Crystal record: Mo2CAs (Pmm2)

Mo2CAs was derived from MoP (P-6m2) by making a 3 + 3 superlattice of P and As (10-10) planes, then replacing P by C.

Method
The geometry is from r2SCAN (VASP, 520 eV cutoff) under symmetry constraints. Values from the machine-learned potential MACE-MPA-0 follow a separate relaxation.

Computing times, on virtual CPUs of a shared Intel Xeon server
Method | k-points | One run
r2SCAN (VASP) | 10×10×2 | not given
OFR2 (VASP) | 10×10×2 | not given
MACE-MPA-0 | n/a | under 1 s on 1 CPU
PBEsol+DMFT (w2dynamics) | 12×12×2 | 39 min on 16 CPUs
One run is the wall time to compute the 12-atom cell from scratch, at fixed geometry with those k-points, plus any analysis of its bands, orbitals and charges, which differs between methods. DMFT's k-points and times are for primitive cells, which can have fewer atoms, and one run covers its bands and all the iterations of its loop.

The formation energy's elemental references include diamond-cubic C. The density of states is a broadened average over interpolated bands, and can be 20% or more from the value at the Fermi level itself.

Structure
data_Mo2CAs
_symmetry_space_group_name_H-M 'Pmm2'
_symmetry_Int_Tables_number 25
_cell_length_a 3.006
_cell_length_b 3.113
_cell_length_c 17.052
_cell_angle_alpha 90
_cell_angle_beta 90
_cell_angle_gamma 90
loop_
_atom_site_label
_atom_site_fract_x
_atom_site_fract_y
_atom_site_fract_z
As1 0.5 0.5 0.9658
C1 0.5 0.5 0.2759
As2 0.5 0.5 0.585
C2 0.5 0 0.1326
C3 0.5 0 0.4208
As3 0.5 0 0.7766
Mo1 0 0 0.0388
Mo2 0 0 0.324
Mo3 0 0 0.6579
Mo4 0 0.5 0.1797
Mo5 0 0.5 0.463
Mo6 0 0.5 0.8467

Stability
At 0 K, MACE-MPA-0 finds it unstable, with imaginary vibration in a supercell of 48 atoms (down to 84i cm⁻¹).

Properties
Property | Method and value
Formation energy (eV/atom) | r2SCAN gives −0.012, MACE-MPA-0 gives 0.050
Volume per atom (Å³) | r2SCAN gives 13.29, MACE-MPA-0 gives 13.26
Bulk modulus (GPa) | MACE-MPA-0 gives 218
Density of states within 0.4 eV of E_F (states/eV per atom) | r2SCAN gives 0.44

It has no band gap in r2SCAN, and the states at the Fermi level are mainly Mo d. Dynamical mean-field theory (PBEsol+DMFT in w2dynamics; U = 3.7 eV and J = 0.53 eV on Mo d; a static U of 2 eV on As p) describes the paramagnet at 600 K. Such results depend on U and J, and some true Mott insulators stay metals. The paramagnet is a Fermi liquid. It has a mass enhancement of 1.1 and no large unscreened d moment.